Relaxed structures: Li2Zn2GaSb

One point defect at a time was put into Li2Zn2GaSb: Sb-on-Zn antisite (site 5 of 6); Ga-on-Sb antisite (next to 6 Li and 5 Zn). The perfect cell has 36 atoms. Its lattice was held, and the atoms relaxed.

Li2Zn2GaSb (Pm), relaxed in PBE:
{"group": "Pm", "cell": {"a": 7.721, "b": 4.413, "c": 9.837, "beta": 90.84}, "sites": [["Ga", "1a", 0.6774, 0, 0.6582], ["Ga", "1b", 0.1704, 0.5, 0.3478], ["Ga", "1b", 0.8232, 0.5, 0.0172], ["Li", "1a", 0.0104, 0, 0.4792], ["Li", "1a", 0.9952, 0, 0.1599], ["Li", "1a", 0.9996, 0, 0.8261], ["Li", "1b", 0.4926, 0.5, 0.8395], ["Li", "1b", 0.4999, 0.5, 0.5146], ["Li", "1b", 0.5082, 0.5, 0.1825], ["Sb", "1a", 0.3362, 0, 0.0116], ["Sb", "1a", 0.6686, 0, 0.3714], ["Sb", "1b", 0.1551, 0.5, 0.6415], ["Zn", "1a", 0.3204, 0, 0.3058], ["Zn", "1a", 0.3544, 0, 0.6949], ["Zn", "1a", 0.6859, 0, 0.9622], ["Zn", "1b", 0.1387, 0.5, 0.9671], ["Zn", "1b", 0.8134, 0.5, 0.7381], ["Zn", "1b", 0.8505, 0.5, 0.2826]]}

A neutral Sb-on-Zn antisite (site 5 of 6) in Li2Zn2GaSb (Pm), 36-atom cell, relaxed in PBE:
36
Lattice="0 -8.8263 0 7.7207 -4.4131 0.0003 -0.1448 4.4131 9.836" pbc="T T T"
Ga 1.229 -2.207 0.007
Zn 2.332 -8.806 0.151
Zn 2.332 -4.434 0.151
Zn 6.511 -6.62 0.321
Zn 6.519 -11.033 0.441
Li 3.664 -2.207 1.436
Li 3.828 -6.62 1.558
Li 0.127 -4.401 1.765
Li 0.127 -0.013 1.765
Zn 1.531 -6.62 2.782
Zn 5.073 -8.868 2.887
Zn 5.073 -4.372 2.887
Zn 1.454 -2.207 2.987
Ga 2.602 -8.825 3.256
Ga 2.602 -4.414 3.256
Sb 6.632 -11.033 3.505
Sb 6.501 -6.62 3.5
Li 3.967 -2.207 4.317
Li 3.785 -6.62 4.795
Li 7.595 -8.778 5.184
Li 7.595 -4.461 5.184
Sb 2.586 -4.069 6.051
Sb 2.586 -0.344 6.051
Ga 6.272 -6.62 6.398
Ga 6.184 -2.207 6.377
Zn 5.152 -4.437 6.836
Zn 5.152 0.024 6.836
Sb 1.144 2.207 7.041
Zn 0.929 -2.207 7.187
Li 3.812 -6.62 8.05
Li 3.574 -2.207 8.169
Li 7.472 -8.744 8.43
Li 7.472 -4.496 8.43
Sb 4.87 -4.419 9.72
Sb 4.87 0.006 9.72
Ga 1.074 -2.207 9.787

A neutral Ga-on-Sb antisite (next to 6 Li and 5 Zn) in Li2Zn2GaSb (Pm), 36-atom cell, relaxed in PBE:
36
Lattice="0 -8.8263 0 7.7207 -4.4131 0.0003 -0.1448 4.4131 9.836" pbc="T T T"
Sb 5.133 -4.413 0.013
Zn 6.497 -10.899 0.229
Zn 6.497 -6.754 0.229
Li 3.785 -6.642 1.53
Li 3.785 -2.185 1.53
Li 0.068 -4.413 1.621
Li 0.05 0 1.623
Zn 5.037 -8.826 2.681
Zn 1.345 -6.635 2.721
Zn 1.345 -2.192 2.721
Zn 4.962 -4.413 2.958
Ga 2.54 0 3.309
Ga 2.458 -4.413 3.352
Sb 6.451 -6.627 3.61
Sb 6.451 -2.2 3.61
Li 3.794 -6.613 4.772
Li 3.794 -2.213 4.772
Li 7.614 -8.826 5.071
Li 7.626 -4.413 5.095
Sb 2.493 -4.413 6.231
Sb 2.524 0 6.202
Ga 6.336 -6.585 6.503
Ga 6.336 -2.242 6.503
Zn 5.182 0 6.871
Zn 5.107 -4.413 7.093
Zn 1.098 -2.184 7.147
Zn 1.098 2.184 7.147
Li 3.771 -6.598 8.182
Li 3.771 -2.228 8.182
Li 7.572 -8.826 8.286
Li 7.497 -4.413 8.325
Zn 2.274 0 9.626
Zn 2.425 -4.413 9.667
Ga 4.952 -4.413 9.809
Ga 1.137 -2.236 9.834
Ga 1.137 2.236 9.834
